Relaxed structures: Tl2Cu2ZrSe4

Biaxial strain was applied to Tl2Cu2ZrSe4 in the (001) plane. Positive strain is tensile. Indices refer to the conventional cell of the ordered crystal (C2/m). The atoms and the rest of the lattice relaxed, so that the only stress is the imposed one.

Tl2Cu2ZrSe4 (C2/m), relaxed in HSE06 (VASP):
{"group": "C2/m", "cell": {"a": 14.434, "b": 3.939, "c": 7.963, "beta": 108.9}, "sites": [["Cu", "4i", 0.1817, 0.5, 0.9864], ["Se", "4i", 0.0158, 0.5, 0.7756], ["Se", "4i", 0.1951, 0, 0.1817], ["Tl", "4i", 0.1399, 0, 0.5796], ["Zr", "2a", 0, 0, 0]]}

Tl2Cu2ZrSe4 (C2/m), -1% biaxial strain in the (001) plane, relaxed in HSE06 (VASP):
{"group": "C2/m", "cell": {"a": 14.295, "b": 3.9, "c": 8.023, "beta": 108.52}, "sites": [["Cu", "4i", 0.1816, 0.5, 0.9864], ["Se", "4i", 0.0163, 0.5, 0.776], ["Se", "4i", 0.1954, 0, 0.1827], ["Tl", "4i", 0.1397, 0, 0.5793], ["Zr", "2a", 0, 0, 0]]}

Tl2Cu2ZrSe4 (C2/m), -1% biaxial strain in the (001) plane, relaxed in PBEsol (VASP):
{"group": "C2/m", "cell": {"a": 13.978, "b": 3.816, "c": 7.89, "beta": 107.96}, "sites": [["Cu", "4i", 0.1807, 0.5, 0.9867], ["Se", "4i", 0.0173, 0.5, 0.7689], ["Se", "4i", 0.1976, 0, 0.1875], ["Tl", "4i", 0.1366, 0, 0.5696], ["Zr", "2a", 0, 0, 0]]}

Tl2Cu2ZrSe4 (C2/m), -1% biaxial strain in the (001) plane, relaxed in r2SCAN (VASP):
{"group": "C2/m", "cell": {"a": 14.236, "b": 3.887, "c": 8.014, "beta": 108.31}, "sites": [["Cu", "4i", 0.1827, 0.5, 0.9877], ["Se", "4i", 0.0189, 0.5, 0.7752], ["Se", "4i", 0.1965, 0, 0.183], ["Tl", "4i", 0.1388, 0, 0.5723], ["Zr", "2a", 0, 0, 0]]}

Tl2Cu2ZrSe4 (C2/m), -0.5% biaxial strain in the (001) plane, relaxed in HSE06 (VASP):
{"group": "C2/m", "cell": {"a": 14.368, "b": 3.92, "c": 7.991, "beta": 108.72}, "sites": [["Cu", "4i", 0.1817, 0.5, 0.9864], ["Se", "4i", 0.016, 0.5, 0.7758], ["Se", "4i", 0.1952, 0, 0.1822], ["Tl", "4i", 0.1398, 0, 0.5794], ["Zr", "2a", 0, 0, 0]]}

Tl2Cu2ZrSe4 (C2/m), -0.5% biaxial strain in the (001) plane, relaxed in PBEsol (VASP):
{"group": "C2/m", "cell": {"a": 14.049, "b": 3.835, "c": 7.86, "beta": 108.17}, "sites": [["Cu", "4i", 0.1808, 0.5, 0.9866], ["Se", "4i", 0.017, 0.5, 0.7688], ["Se", "4i", 0.1974, 0, 0.187], ["Tl", "4i", 0.1368, 0, 0.5705], ["Zr", "2a", 0, 0, 0]]}

Tl2Cu2ZrSe4 (C2/m), -0.5% biaxial strain in the (001) plane, relaxed in r2SCAN (VASP):
{"group": "C2/m", "cell": {"a": 14.308, "b": 3.907, "c": 7.986, "beta": 108.5}, "sites": [["Cu", "4i", 0.1827, 0.5, 0.9876], ["Se", "4i", 0.0186, 0.5, 0.7752], ["Se", "4i", 0.1963, 0, 0.1824], ["Tl", "4i", 0.1389, 0, 0.5727], ["Zr", "2a", 0, 0, 0]]}

Tl2Cu2ZrSe4 (C2/m), +0.5% biaxial strain in the (001) plane, relaxed in HSE06 (VASP):
{"group": "C2/m", "cell": {"a": 14.512, "b": 3.96, "c": 7.934, "beta": 109.11}, "sites": [["Cu", "4i", 0.1816, 0.5, 0.9861], ["Se", "4i", 0.0155, 0.5, 0.7754], ["Se", "4i", 0.1948, 0, 0.1811], ["Tl", "4i", 0.1401, 0, 0.58], ["Zr", "2a", 0, 0, 0]]}

Tl2Cu2ZrSe4 (C2/m), +0.5% biaxial strain in the (001) plane, relaxed in PBEsol (VASP):
{"group": "C2/m", "cell": {"a": 14.19, "b": 3.873, "c": 7.801, "beta": 108.56}, "sites": [["Cu", "4i", 0.1807, 0.5, 0.9862], ["Se", "4i", 0.0164, 0.5, 0.7685], ["Se", "4i", 0.1971, 0, 0.1859], ["Tl", "4i", 0.1372, 0, 0.5727], ["Zr", "2a", 0, 0, 0]]}

Tl2Cu2ZrSe4 (C2/m), +0.5% biaxial strain in the (001) plane, relaxed in r2SCAN (VASP):
{"group": "C2/m", "cell": {"a": 14.452, "b": 3.946, "c": 7.931, "beta": 108.89}, "sites": [["Cu", "4i", 0.1827, 0.5, 0.9874], ["Se", "4i", 0.018, 0.5, 0.7749], ["Se", "4i", 0.196, 0, 0.1812], ["Tl", "4i", 0.1392, 0, 0.574], ["Zr", "2a", 0, 0, 0]]}

Tl2Cu2ZrSe4 (C2/m), +1% biaxial strain in the (001) plane, relaxed in HSE06 (VASP):
{"group": "C2/m", "cell": {"a": 14.584, "b": 3.979, "c": 7.906, "beta": 109.3}, "sites": [["Cu", "4i", 0.1815, 0.5, 0.986], ["Se", "4i", 0.0152, 0.5, 0.7752], ["Se", "4i", 0.1946, 0, 0.1804], ["Tl", "4i", 0.1403, 0, 0.5805], ["Zr", "2a", 0, 0, 0]]}

Tl2Cu2ZrSe4 (C2/m), +1% biaxial strain in the (001) plane, relaxed in PBEsol (VASP):
{"group": "C2/m", "cell": {"a": 14.261, "b": 3.893, "c": 7.772, "beta": 108.76}, "sites": [["Cu", "4i", 0.1807, 0.5, 0.9859], ["Se", "4i", 0.0161, 0.5, 0.7683], ["Se", "4i", 0.1969, 0, 0.1853], ["Tl", "4i", 0.1375, 0, 0.574], ["Zr", "2a", 0, 0, 0]]}

Tl2Cu2ZrSe4 (C2/m), +1% biaxial strain in the (001) plane, relaxed in r2SCAN (VASP):
{"group": "C2/m", "cell": {"a": 14.523, "b": 3.965, "c": 7.902, "beta": 109.08}, "sites": [["Cu", "4i", 0.1825, 0.5, 0.9871], ["Se", "4i", 0.0176, 0.5, 0.7747], ["Se", "4i", 0.1958, 0, 0.1805], ["Tl", "4i", 0.1393, 0, 0.5746], ["Zr", "2a", 0, 0, 0]]}

Tl2Cu2ZrSe4 (C2/m), +1% biaxial strain in the (001) plane, other dimensions held, relaxed in HSE06 (VASP):
{"group": "C2/m", "cell": {"a": 14.584, "b": 3.979, "c": 7.973, "beta": 109.09}, "sites": [["Cu", "4i", 0.1816, 0.5, 0.9861], ["Se", "4i", 0.0156, 0.5, 0.777], ["Se", "4i", 0.1943, 0, 0.1793], ["Tl", "4i", 0.141, 0, 0.5841], ["Zr", "2a", 0, 0, 0]]}

Tl2Cu2ZrSe4 (C2/m), +1% biaxial strain in the (001) plane, other dimensions held, relaxed in PBEsol (VASP):
{"group": "C2/m", "cell": {"a": 14.261, "b": 3.893, "c": 7.84, "beta": 108.54}, "sites": [["Cu", "4i", 0.1808, 0.5, 0.9861], ["Se", "4i", 0.0166, 0.5, 0.7701], ["Se", "4i", 0.1966, 0, 0.1842], ["Tl", "4i", 0.1379, 0, 0.5762], ["Zr", "2a", 0, 0, 0]]}

Tl2Cu2ZrSe4 (C2/m), +1% biaxial strain in the (001) plane, other dimensions held, relaxed in r2SCAN (VASP):
{"group": "C2/m", "cell": {"a": 14.523, "b": 3.965, "c": 7.966, "beta": 108.86}, "sites": [["Cu", "4i", 0.1826, 0.5, 0.9874], ["Se", "4i", 0.0182, 0.5, 0.7764], ["Se", "4i", 0.1956, 0, 0.1796], ["Tl", "4i", 0.1398, 0, 0.5775], ["Zr", "2a", 0, 0, 0]]}
